Relaxed structures: HfZnGa6

One point defect at a time was put into HfZnGa6: Hf vacancy; Zn-on-Hf antisite; Ga-on-Hf antisite. The perfect cell has 32 atoms. Its lattice was held, and the atoms relaxed.

HfZnGa6 (P4/mmm), relaxed in PBEsol:
{"group": "P4/mmm", "cell": {"a": 5.876, "c": 3.836}, "sites": [["Ga", "2f", 0, 0.5, 0], ["Ga", "4k", 0.2594, 0.2594, 0.5], ["Hf", "1a", 0, 0, 0], ["Zn", "1c", 0.5, 0.5, 0]]}

HfZnGa6 (P4/mmm), relaxed in r2SCAN:
{"group": "P4/mmm", "cell": {"a": 5.885, "c": 3.868}, "sites": [["Ga", "2f", 0, 0.5, 0], ["Ga", "4k", 0.2603, 0.2603, 0.5], ["Hf", "1a", 0, 0, 0], ["Zn", "1c", 0.5, 0.5, 0]]}

A neutral Hf vacancy in HfZnGa6 (P4/mmm), 32-atom cell, relaxed in PBEsol:
{"group": "I4/mmm", "cell": {"a": 8.31, "c": 15.345}, "sites": [["Ga", "8f", 0.25, 0.25, 0.25], ["Ga", "8h", 0.2492, 0.2492, 0.5], ["Ga", "16n", 0, 0.2454, 0.1188], ["Ga", "16n", 0, 0.2621, 0.3749], ["Hf", "2b", 0, 0, 0.5], ["Hf", "4e", 0, 0, 0.2526], ["Zn", "4c", 0, 0.5, 0], ["Zn", "4d", 0, 0.5, 0.25]]}

A neutral Hf vacancy in HfZnGa6 (P4/mmm), 32-atom cell, relaxed in r2SCAN:
{"group": "I4/mmm", "cell": {"a": 8.323, "c": 15.472}, "sites": [["Ga", "8f", 0.25, 0.25, 0.25], ["Ga", "8h", 0.2498, 0.2498, 0], ["Ga", "16n", 0, 0.2465, 0.119], ["Ga", "16n", 0, 0.2628, 0.375], ["Hf", "2b", 0, 0, 0.5], ["Hf", "4e", 0, 0, 0.2526], ["Zn", "4c", 0, 0.5, 0], ["Zn", "4d", 0, 0.5, 0.25]]}

A neutral Zn-on-Hf antisite in HfZnGa6 (P4/mmm), 32-atom cell, relaxed in PBEsol:
{"group": "I4/mmm", "cell": {"a": 8.31, "c": 15.345}, "sites": [["Ga", "8f", 0.25, 0.25, 0.25], ["Ga", "8h", 0.2477, 0.2477, 0.5], ["Ga", "16n", 0, 0.2564, 0.1227], ["Ga", "16n", 0, 0.26, 0.3746], ["Hf", "2b", 0, 0, 0.5], ["Hf", "4e", 0, 0, 0.252], ["Zn", "2a", 0, 0, 0], ["Zn", "4c", 0, 0.5, 0], ["Zn", "4d", 0, 0.5, 0.25]]}

A neutral Zn-on-Hf antisite in HfZnGa6 (P4/mmm), 32-atom cell, relaxed in r2SCAN:
{"group": "I4/mmm", "cell": {"a": 8.323, "c": 15.472}, "sites": [["Ga", "8f", 0.25, 0.25, 0.25], ["Ga", "8h", 0.2482, 0.2482, 0.5], ["Ga", "16n", 0, 0.2571, 0.1227], ["Ga", "16n", 0, 0.2607, 0.3746], ["Hf", "2b", 0, 0, 0.5], ["Hf", "4e", 0, 0, 0.252], ["Zn", "2a", 0, 0, 0], ["Zn", "4c", 0, 0.5, 0], ["Zn", "4d", 0, 0.5, 0.25]]}

A neutral Ga-on-Hf antisite in HfZnGa6 (P4/mmm), 32-atom cell, relaxed in PBEsol:
{"group": "Imm2", "cell": {"a": 8.31, "b": 15.345, "c": 8.31}, "sites": [["Ga", "2b", 0, 0.5, 0.9648], ["Ga", "4c", 0.2407, 0, 0.2633], ["Ga", "4c", 0.2474, 0, 0.7678], ["Ga", "4d", 0, 0.1248, 0.2638], ["Ga", "4d", 0, 0.1272, 0.7474], ["Ga", "4d", 0, 0.3677, 0.7302], ["Ga", "4d", 0, 0.3879, 0.2413], ["Ga", "8e", 0.2371, 0.1252, 0.5077], ["Ga", "8e", 0.2413, 0.3746, 0.5059], ["Ga", "8e", 0.2439, 0.2487, 0.7483], ["Hf", "2a", 0, 0, 0.0118], ["Hf", "4d", 0, 0.2495, 0.0044], ["Zn", "2a", 0, 0, 0.5235], ["Zn", "2b", 0, 0.5, 0.5169], ["Zn", "4d", 0, 0.2558, 0.4659]]}
